Relaxed structures: V6SiC3

In V6SiC3, one Si atom in 4 was replaced by In or Bi. All runs used one cell of 40 atoms, in which the atoms and the lattice relaxed.

V6SiC3 (P21/m), relaxed in OFR2 (VASP):
{"group": "P2_1/m", "cell": {"a": 8.683, "b": 2.98, "c": 8.772, "beta": 108.57}, "sites": [["C", "2e", 0.0396, 0.75, 0.1518], ["C", "2e", 0.1668, 0.25, 0.4927], ["C", "2e", 0.3422, 0.75, 0.9164], ["Si", "2e", 0.4339, 0.75, 0.2998], ["V", "2e", 0.0115, 0.75, 0.3825], ["V", "2e", 0.1173, 0.75, 0.9513], ["V", "2e", 0.1958, 0.25, 0.2559], ["V", "2e", 0.2945, 0.25, 0.7521], ["V", "2e", 0.3482, 0.75, 0.5329], ["V", "2e", 0.4197, 0.25, 0.0794]]}

V6SiC3 (P21/m), relaxed in HSE06 (our DFT code):
{"group": "P2_1/m", "cell": {"a": 8.636, "b": 2.961, "c": 8.724, "beta": 108.4}, "sites": [["C", "2e", 0.039, 0.75, 0.151], ["C", "2e", 0.1661, 0.25, 0.4927], ["C", "2e", 0.3436, 0.75, 0.9165], ["Si", "2e", 0.4325, 0.75, 0.2996], ["V", "2e", 0.0115, 0.75, 0.3831], ["V", "2e", 0.1167, 0.75, 0.951], ["V", "2e", 0.1936, 0.25, 0.2565], ["V", "2e", 0.2943, 0.25, 0.7509], ["V", "2e", 0.3464, 0.75, 0.5337], ["V", "2e", 0.4184, 0.25, 0.0783]]}

In substituting for Si in V6SiC3 (P21/m), 1 in 4, relaxed in r2SCAN (our DFT code):
40
Lattice="0 -5.7859 0 8.6819 0 0.3705 -2.4388 2.8929 8.8067" pbc="T T T"
V 7.542 -5.063 0.749
V 7.542 -2.169 0.749
C 5.457 -5.066 0.833
C 5.457 -2.166 0.833
V 3.384 -5.075 0.879
V 3.384 -2.157 0.879
C -0.064 -3.616 1.303
C -0.075 -0.723 1.291
V 0.999 -5.082 2.16
V 5.505 -3.616 2.17
V 0.999 -2.15 2.16
V 5.427 -0.723 2.172
Si 3.073 -0.723 2.967
In 3.082 -3.616 3.241
V 7.549 -3.616 3.555
V 7.546 -0.723 3.591
C 0.002 -2.155 3.955
C 0.002 0.708 3.955
V 5.092 -2.125 4.483
V 5.092 0.679 4.483
V 1.213 -0.723 4.681
V 0.993 -3.616 4.838
C 6.214 -3.616 5.2
C 6.259 -0.723 5.24
V -1.314 -2.186 5.613
V -1.314 0.739 5.613
Si 3.173 -2.157 6.154
Si 3.173 0.71 6.154
V 0.833 -2.161 6.999
V 5.213 -0.723 6.991
V 0.833 0.715 6.999
V 5.198 2.17 6.974
C 6.299 -2.172 7.854
C 6.299 0.725 7.854
C 0.801 -0.723 8.337
V 2.88 -0.723 8.276
C 0.804 2.17 8.325
V 2.888 2.17 8.258
V -1.287 -0.723 8.401
V -1.292 2.17 8.375

In substituting for Si in V6SiC3 (P21/m), 1 in 4, relaxed in PBEsol (our DFT code):
40
Lattice="0 -5.7688 0 8.6184 0 0.3531 -2.4357 2.8844 8.7369" pbc="T T T"
V 7.485 -5.048 0.721
V 7.485 -2.163 0.721
C 5.422 -5.051 0.803
C 5.422 -2.16 0.803
V 3.375 -5.061 0.874
V 3.375 -2.15 0.874
C -0.075 -3.605 1.3
C -0.083 -0.721 1.29
V 5.484 -3.605 2.133
V 5.399 -0.721 2.136
V 0.984 -5.065 2.16
V 0.984 -2.146 2.16
Si 3.056 -0.721 2.956
In 3.067 -3.605 3.197
V 7.499 -3.605 3.524
V 7.491 -0.721 3.542
C -0.002 -2.15 3.939
C -0.002 0.708 3.939
V 5.047 -2.123 4.422
V 5.047 0.681 4.422
V 1.194 -0.721 4.658
V 1.009 -3.605 4.8
C 6.167 -3.605 5.136
C 6.202 -0.721 5.172
V -1.318 -2.174 5.569
V -1.318 0.732 5.569
Si 3.129 -2.155 6.082
Si 3.129 0.713 6.082
V 0.794 -2.154 6.946
V 5.165 -0.721 6.909
V 0.794 0.712 6.946
V 5.155 2.163 6.893
C 6.245 -2.164 7.772
C 6.245 0.722 7.772
V 2.825 -0.721 8.189
V 2.831 2.163 8.173
V -1.298 -0.721 8.345
C 0.771 -0.721 8.278
V -1.3 2.163 8.324
C 0.774 2.163 8.265

In substituting for Si in V6SiC3 (P21/m), 1 in 4, relaxed in OFR2 (VASP):
40
Lattice="0 -5.7833 0 8.666 0 0.3705 -2.433 2.8917 8.7758" pbc="T T T"
V 7.523 -5.061 0.747
V 7.523 -2.168 0.747
C 5.447 -5.063 0.827
C 5.447 -2.166 0.827
V 3.379 -5.073 0.89
V 3.379 -2.156 0.89
C -0.061 -3.615 1.299
C -0.071 -0.723 1.287
V 1.007 -5.08 2.157
V 5.492 -3.615 2.168
V 1.007 -2.15 2.157
V 5.414 -0.723 2.17
Si 3.067 -0.723 2.972
In 3.076 -3.615 3.238
V 7.531 -3.615 3.537
V 7.525 -0.723 3.566
C 0.001 -2.155 3.939
C 0.001 0.709 3.939
V 5.083 -2.126 4.46
V 5.083 0.68 4.46
V 1.206 -0.723 4.672
V 0.995 -3.615 4.831
C 6.207 -3.615 5.182
C 6.25 -0.723 5.221
V -1.304 -2.183 5.599
V -1.304 0.737 5.599
Si 3.168 -2.159 6.122
Si 3.168 0.713 6.122
V 5.184 2.169 6.946
V 0.834 -2.16 6.973
V 5.196 -0.723 6.963
V 0.834 0.714 6.973
C 6.287 -2.171 7.826
C 6.287 0.725 7.826
V 2.875 -0.723 8.236
V 2.882 2.169 8.219
C 0.8 -0.723 8.314
V -1.284 2.169 8.348
C 0.803 2.169 8.302
V -1.28 -0.723 8.372

In substituting for Si in V6SiC3 (P21/m), 1 in 4, relaxed in HSE06 (our DFT code):
40
Lattice="0 -5.7236 0 8.6645 0 0.3981 -2.4027 2.8618 8.7302" pbc="T T T"
V 7.532 -5.01 0.782
V 7.532 -2.144 0.782
V 3.371 -5.016 0.891
C 5.439 -5.009 0.856
V 3.371 -2.138 0.891
C 5.439 -2.145 0.856
C -0.043 -3.577 1.283
C -0.055 -0.715 1.266
V 1.011 -5.029 2.13
V 1.011 -2.125 2.13
V 5.471 -3.577 2.19
V 5.415 -0.715 2.18
Si 3.073 -0.715 2.972
In 3.059 -3.577 3.285
V 7.536 -3.577 3.522
V 7.544 -0.715 3.589
C 0.005 -2.133 3.907
C 0.005 0.702 3.907
V 5.113 -2.094 4.471
V 5.113 0.663 4.471
V 1.197 -0.715 4.64
V 0.935 -3.577 4.828
C 6.216 -3.577 5.173
C 6.276 -0.715 5.219
V -1.29 -2.17 5.553
V -1.29 0.739 5.553
Si 3.199 -2.13 6.107
Si 3.199 0.699 6.107
V 5.211 2.146 6.943
V 0.874 -2.136 6.951
V 5.233 -0.715 6.959
V 0.874 0.705 6.951
C 6.31 -2.151 7.817
C 6.31 0.72 7.817
V 2.924 -0.715 8.232
V 2.927 2.146 8.212
V -1.248 -0.715 8.314
C 0.844 -0.715 8.276
V -1.253 2.146 8.286
C 0.849 2.146 8.266

Bi substituting for Si in V6SiC3 (P21/m), 1 in 4, relaxed in r2SCAN (our DFT code):
40
Lattice="0 -5.8232 0 8.6803 0 0.3893 -2.4225 2.9116 8.817" pbc="T T T"
C 5.449 -5.105 0.842
V 7.537 -5.092 0.763
C 5.449 -2.174 0.842
V 7.537 -2.187 0.763
V 3.381 -5.116 0.87
V 3.381 -2.163 0.87
C -0.073 -3.639 1.303
C -0.094 -0.728 1.29
V 0.974 -5.126 2.158
V 5.518 -3.639 2.168
V 0.974 -2.153 2.158
V 5.426 -0.728 2.185
Si 3.061 -0.728 2.966
Bi 3.088 -3.639 3.234
V 7.542 -3.639 3.581
V 7.543 -0.728 3.613
C 0 -2.17 3.957
C 0 0.714 3.957
V 5.122 -2.121 4.524
V 5.122 0.665 4.524
V 1.2 -0.728 4.687
V 0.997 -3.639 4.849
C 6.225 -3.639 5.228
C 6.288 -0.728 5.28
V -1.294 -2.202 5.622
V -1.294 0.746 5.622
Si 3.203 -2.128 6.197
Si 3.203 0.672 6.197
V 0.848 -2.173 7.004
V 5.247 -0.728 7.031
V 0.848 0.717 7.004
V 5.217 2.184 7.004
C 6.322 -2.187 7.884
C 6.322 0.732 7.884
C 0.821 -0.728 8.348
V 2.894 -0.728 8.311
C 0.819 2.184 8.326
V 2.903 2.184 8.272
V -1.27 -0.728 8.416
V -1.28 2.184 8.391

Bi substituting for Si in V6SiC3 (P21/m), 1 in 4, relaxed in PBEsol (our DFT code):
40
Lattice="0 -5.8005 0 8.6275 0 0.378 -2.4159 2.9003 8.741" pbc="T T T"
V 7.489 -5.074 0.744
V 7.489 -2.177 0.744
C 5.421 -5.084 0.815
C 5.421 -2.166 0.815
V 3.375 -5.096 0.867
V 3.375 -2.155 0.867
C -0.081 -3.625 1.3
C -0.099 -0.725 1.288
V 5.499 -3.625 2.135
V 0.966 -5.103 2.156
V 0.966 -2.147 2.156
V 5.404 -0.725 2.152
Si 3.056 -0.725 2.965
Bi 3.078 -3.625 3.201
V 7.506 -3.625 3.552
V 7.502 -0.725 3.57
C -0.003 -2.163 3.939
C -0.003 0.712 3.939
V 5.093 -2.124 4.462
V 5.093 0.674 4.462
V 1.183 -0.725 4.662
V 1.01 -3.625 4.805
C 6.196 -3.625 5.172
C 6.241 -0.725 5.215
V -1.297 -2.188 5.579
V -1.297 0.737 5.579
Si 3.166 -2.131 6.116
Si 3.166 0.681 6.116
V 0.817 -2.164 6.947
V 5.206 -0.725 6.948
V 0.817 0.714 6.947
V 5.183 2.175 6.925
C 6.276 -2.178 7.805
C 6.276 0.728 7.805
V 2.851 -0.725 8.218
V 2.856 2.175 8.185
C 0.798 -0.725 8.282
V -1.283 2.175 8.331
C 0.796 2.175 8.261
V -1.277 -0.725 8.351

Bi substituting for Si in V6SiC3 (P21/m), 1 in 4, relaxed in OFR2 (VASP):
40
Lattice="0 -5.8197 0 8.6682 0 0.3905 -2.4164 2.9099 8.7829" pbc="T T T"
C 5.441 -5.101 0.837
V 7.521 -5.089 0.763
C 5.441 -2.174 0.837
V 7.521 -2.185 0.763
V 3.377 -5.113 0.881
V 3.377 -2.162 0.881
C -0.068 -3.637 1.299
C -0.09 -0.727 1.285
V 0.983 -5.123 2.154
V 5.507 -3.637 2.168
V 0.983 -2.152 2.154
V 5.414 -0.727 2.184
Si 3.058 -0.727 2.973
Bi 3.085 -3.637 3.231
V 7.531 -3.637 3.563
V 7.528 -0.727 3.589
C -0.001 -2.169 3.941
C -0.001 0.714 3.941
V 5.117 -2.123 4.501
V 5.117 0.668 4.501
V 1.194 -0.727 4.677
V 1.003 -3.637 4.838
C 6.224 -3.637 5.211
C 6.282 -0.727 5.261
V -1.284 -2.199 5.608
V -1.284 0.744 5.608
Si 3.2 -2.131 6.162
Si 3.2 0.676 6.162
V 0.851 -2.171 6.974
V 5.232 -0.727 7.001
V 0.851 0.716 6.974
V 5.204 2.182 6.976
C 6.312 -2.186 7.855
C 6.312 0.731 7.855
V 2.899 2.182 8.231
C 0.821 -0.727 8.321
V 2.892 -0.727 8.268
C 0.819 2.182 8.3
V -1.263 -0.727 8.382
V -1.271 2.182 8.36

Bi substituting for Si in V6SiC3 (P21/m), 1 in 4, relaxed in HSE06 (our DFT code):
40
Lattice="0 -5.7585 0 8.6667 0 0.3961 -2.4078 2.8792 8.7285" pbc="T T T"
C 5.434 -5.047 0.849
V 7.529 -5.037 0.775
C 5.434 -2.152 0.849
V 7.529 -2.161 0.775
V 3.372 -5.056 0.876
V 3.372 -2.142 0.876
C -0.057 -3.599 1.283
C -0.072 -0.72 1.269
V 0.982 -5.064 2.133
V 0.982 -2.134 2.133
V 5.493 -3.599 2.17
V 5.415 -0.72 2.182
Si 3.051 -0.72 2.96
Bi 3.078 -3.599 3.247
V 7.531 -3.599 3.536
V 7.537 -0.72 3.578
C -0.006 -2.146 3.91
C -0.006 0.706 3.91
V 5.128 -2.085 4.492
V 5.128 0.645 4.492
V 1.173 -0.72 4.635
V 0.967 -3.599 4.811
C 6.217 -3.599 5.173
C 6.297 -0.72 5.238
V -1.29 -2.183 5.557
V -1.29 0.744 5.557
Si 3.21 -2.108 6.124
Si 3.21 0.668 6.124
V 0.865 -2.148 6.93
V 0.865 0.708 6.93
V 5.216 2.159 6.944
V 5.247 -0.72 6.97
C 6.315 -2.164 7.817
C 6.315 0.725 7.817
V 2.913 -0.72 8.237
C 0.843 2.159 8.246
V 2.921 2.159 8.202
V -1.251 -0.72 8.319
C 0.843 -0.72 8.269
V -1.262 2.159 8.296
